Relaxed structures: Ga3AlP2As2

The amount of Si in Ga3AlP2As2 was varied, by putting it in place of one Ga atom (site 3 of 3) in cells of 32 and 16 atoms. In each cell the atoms and the lattice relaxed.

Ga3AlP2As2 (Pm), relaxed in PBEsol+D3(BJ) (GPAW):
{"group": "Pm", "cell": {"a": 5.523, "b": 3.919, "c": 7.838, "beta": 90.05}, "sites": [["Al", "1b", 0.4922, 0.5, 0.2431], ["As", "1a", 0.7494, 0, 0.2464], ["As", "1b", 0.2513, 0.5, 0.5029], ["Ga", "1a", 0.0078, 0, 0.9938], ["Ga", "1a", 0.992, 0, 0.5068], ["Ga", "1b", 0.5076, 0.5, 0.7563], ["P", "1a", 0.7494, 0, 0.7539], ["P", "1b", 0.2503, 0.5, 0.9968]]}

Ga3AlP2As2 (Pm), relaxed in r2SCAN+D3(BJ) (our DFT code):
{"group": "Pm", "cell": {"a": 5.527, "b": 3.917, "c": 7.839, "beta": 90.03}, "sites": [["Al", "1b", 0.4925, 0.5, 0.2433], ["As", "1a", 0.7506, 0, 0.2464], ["As", "1b", 0.2506, 0.5, 0.5035], ["Ga", "1a", 0.0079, 0, 0.993], ["Ga", "1a", 0.9918, 0, 0.5074], ["Ga", "1b", 0.5076, 0.5, 0.7565], ["P", "1a", 0.7493, 0, 0.7538], ["P", "1b", 0.2498, 0.5, 0.996]]}

Si substituting for Ga (site 3 of 3) in Ga3AlP2As2 (Pm), 8.33% Si, relaxed in r2SCAN (our DFT code):
32
Lattice="-5.5186 -7.9277 0.001 -5.5186 7.9277 0.001 5.5201 0 -7.8401" pbc="T T T"
Ga 0.065 -3.982 -7.756
P -4.141 -1.982 -7.819
Ga -5.476 -0.022 -7.79
Ga 0.065 0.018 -7.756
P -4.154 1.964 -7.804
P 1.364 2 -7.805
Ga 0.043 3.986 -7.791
P 1.425 -1.982 -7.743
Ga -2.722 -5.939 -5.934
P -1.397 -3.968 -5.912
Ga -2.702 -1.982 -5.934
P -1.397 0.004 -5.912
P 4.078 -0.048 -5.914
Ga -2.722 1.975 -5.934
P -1.441 4.012 -5.913
Si -2.693 5.946 -5.932
Ga -0.035 -3.982 -4.001
As 1.416 -1.982 -4.001
Ga -5.573 -0.023 -3.97
Ga -0.035 0.019 -4.001
As -4.149 1.964 -3.954
As 1.37 2 -3.955
Ga -0.054 3.987 -3.971
As -4.134 -1.982 -3.937
Al -2.8 -5.947 -1.905
As -6.891 -3.963 -1.913
Al -8.29 -1.982 -1.907
Al -2.774 -1.982 -1.897
As -6.891 -0.001 -1.913
As -1.375 0 -1.944
Al -2.8 1.983 -1.905
As -6.893 3.964 -1.943

Si substituting for Ga (site 3 of 3) in Ga3AlP2As2 (Pm), 8.33% Si, relaxed in PBEsol (our DFT code):
32
Lattice="-5.5107 -7.9137 0.0011 -5.5107 7.9137 0.0011 5.5122 0 -7.8261" pbc="T T T"
P -4.137 -1.978 -7.802
Ga -5.466 -0.023 -7.773
P -4.152 1.959 -7.786
P 1.359 1.998 -7.787
Ga 0.045 3.98 -7.775
Ga 0.07 -3.975 -7.739
P 1.417 -1.978 -7.728
Ga 0.07 0.018 -7.739
P -1.397 -3.962 -5.904
Ga -2.696 -1.978 -5.927
P -1.397 0.005 -5.904
P 4.072 -0.048 -5.906
Ga -2.717 1.974 -5.926
Ga 2.794 1.983 -5.927
P -1.438 4.005 -5.905
Si -2.69 5.935 -5.923
Ga -0.036 -3.976 -3.998
As 1.411 -1.978 -3.994
Ga -5.567 -0.025 -3.966
Ga -0.036 0.019 -3.998
As 1.367 1.998 -3.951
Ga -0.057 3.982 -3.967
As -4.127 -1.978 -3.933
As -4.144 1.959 -3.95
Al -2.799 -5.937 -1.898
As -6.875 -3.956 -1.907
Al -8.28 -1.978 -1.902
Al -2.772 -1.978 -1.889
As -6.875 0 -1.907
As -1.368 0.001 -1.94
Al -2.799 1.98 -1.898
As -6.879 3.956 -1.939

Si substituting for Ga (site 3 of 3) in Ga3AlP2As2 (Pm), 8.33% Si, relaxed in HSE06 (our DFT code):
32
Lattice="-5.5152 -7.941 0.0033 -5.5152 7.941 0.0033 5.5198 0 -7.8519" pbc="T T T"
Ga 0.071 -3.988 -7.765
P -4.135 -1.985 -7.83
P 1.43 -1.985 -7.751
Ga -5.471 -0.025 -7.8
Ga 0.071 0.018 -7.765
P -4.15 1.965 -7.812
P 1.365 2.005 -7.815
Ga 0.044 3.995 -7.803
Ga -2.716 -5.951 -5.94
P -1.392 -3.975 -5.921
Ga -2.696 -1.985 -5.941
P 4.076 -0.056 -5.927
P -1.392 0.005 -5.921
Ga -2.716 1.981 -5.94
P -1.439 4.027 -5.923
Si -2.686 5.956 -5.94
Ga -0.034 -3.988 -4.005
As 1.422 -1.985 -4.009
Ga -5.573 -0.026 -3.97
Ga -0.034 0.018 -4.005
As -4.147 1.966 -3.957
As 1.369 2.005 -3.96
Ga -0.058 3.996 -3.974
As -4.128 -1.985 -3.938
Al -2.798 -5.957 -1.904
As -6.886 -3.969 -1.91
Al -8.283 -1.985 -1.904
Al -2.77 -1.985 -1.893
As -6.886 -0.001 -1.91
As -1.375 0 -1.947
Al -2.798 1.986 -1.904
As -6.89 3.971 -1.944

Si substituting for Ga (site 3 of 3) in Ga3AlP2As2 (Pm), 16.7% Si, relaxed in r2SCAN (our DFT code):
16
Lattice="-5.4891 -3.9769 0.0101 5.4891 -3.9769 -0.0101 -0.0143 3.9769 7.8065" pbc="T T T"
P 1.373 -1.988 0.006
P 1.395 -5.965 0.116
Ga 0.048 -3.949 0.078
Ga 0.048 -0.028 0.078
P 4.035 -4.029 1.905
P -1.454 -3.925 1.915
Si -2.657 -1.988 1.898
Ga 2.791 -1.988 1.894
Ga -0.061 -3.943 3.829
As -4.12 -1.988 3.794
Ga -0.061 -0.034 3.829
As 1.378 -1.988 3.895
Al -2.777 -1.988 5.882
Al 2.725 -1.988 5.946
As -1.374 -0.004 5.887
As 4.115 0.004 5.877

Si substituting for Ga (site 3 of 3) in Ga3AlP2As2 (Pm), 16.7% Si, relaxed in PBEsol (our DFT code):
16
Lattice="-5.475 -3.9674 0.0117 5.475 -3.9674 -0.0117 -0.0165 3.9674 7.7997" pbc="T T T"
P 1.371 -1.984 0.007
P 1.383 -5.951 0.118
Ga 0.052 -3.939 0.081
Ga 0.052 -0.029 0.081
P 4.026 -4.017 1.899
P -1.449 -3.918 1.911
Si -2.655 -1.984 1.896
Ga 2.783 -1.984 1.889
Ga -0.065 -3.931 3.822
As -4.116 -1.984 3.789
Ga -0.065 -0.036 3.822
As 1.379 -1.984 3.891
Al -2.775 -1.984 5.876
Al 2.715 -1.984 5.949
As -1.366 -0.005 5.884
As 4.109 0.005 5.872

Si substituting for Ga (site 3 of 3) in Ga3AlP2As2 (Pm), 16.7% Si, relaxed in PBEsol+D3(BJ) (GPAW):
16
Lattice="-5.4483 -3.9558 0.0122 5.4483 -3.9558 -0.0122 -0.0173 3.9558 7.7673" pbc="T T T"
P 1.38 -5.934 0.118
Ga 0.051 -3.929 0.075
Ga 0.051 -0.027 0.075
P 4 -4.015 1.891
P -1.448 -3.897 1.903
Si -2.643 -1.978 1.888
Ga 2.771 -1.978 1.886
Ga -0.061 -3.92 3.811
As -4.094 -1.978 3.771
Ga -0.061 -0.036 3.811
As 1.379 -1.978 3.887
Al -2.763 -1.978 5.843
As 4.079 0.006 5.847
Al 2.703 -1.978 5.932
As -1.37 -0.006 5.859
P 1.353 1.978 7.761

Si substituting for Ga (site 3 of 3) in Ga3AlP2As2 (Pm), 16.7% Si, relaxed in r2SCAN+D3(BJ) (our DFT code):
16
Lattice="-5.4582 -3.9572 0.0104 5.4582 -3.9572 -0.0104 -0.0148 3.9572 7.7737" pbc="T T T"
P 1.366 -1.979 0.006
P 1.384 -5.936 0.116
Ga 0.049 -3.93 0.078
Ga 0.049 -0.028 0.078
P 4.013 -4.008 1.896
P -1.445 -3.906 1.907
Si -2.644 -1.979 1.89
Ga 2.776 -1.979 1.885
Ga -0.062 -3.924 3.812
As -4.098 -1.979 3.778
Ga -0.062 -0.033 3.812
As 1.372 -1.979 3.878
Al -2.763 -1.979 5.857
Al 2.709 -1.979 5.922
As -1.365 -0.004 5.863
As 4.093 0.004 5.852
